Relaxed structures: Cd2AsI

In Cd2AsI, every I atom was replaced by Cl or Br. Each began in the structure of Cd2AsI, and the atoms and the lattice relaxed within its symmetry.

Cd2AsI (R-3m), unstable to distortion according to a learned potential, relaxed in PBE (Quantum ESPRESSO):
{"group": "R-3m", "cell": {"a": 4.236, "c": 21.554}, "sites": [["As", "3a", 0, 0, 0], ["Cd", "6c", 0, 0, 0.2698], ["I", "3b", 0, 0, 0.5]]}

Cd2AsBr (R-3m), held on the lattice of Cd2AsI, relaxed in PBE (Quantum ESPRESSO):
{"group": "R-3m", "cell": {"a": 4.236, "c": 21.557}, "sites": [["As", "3a", 0, 0, 0], ["Br", "3b", 0, 0, 0.5], ["Cd", "6c", 0, 0, 0.2679]]}
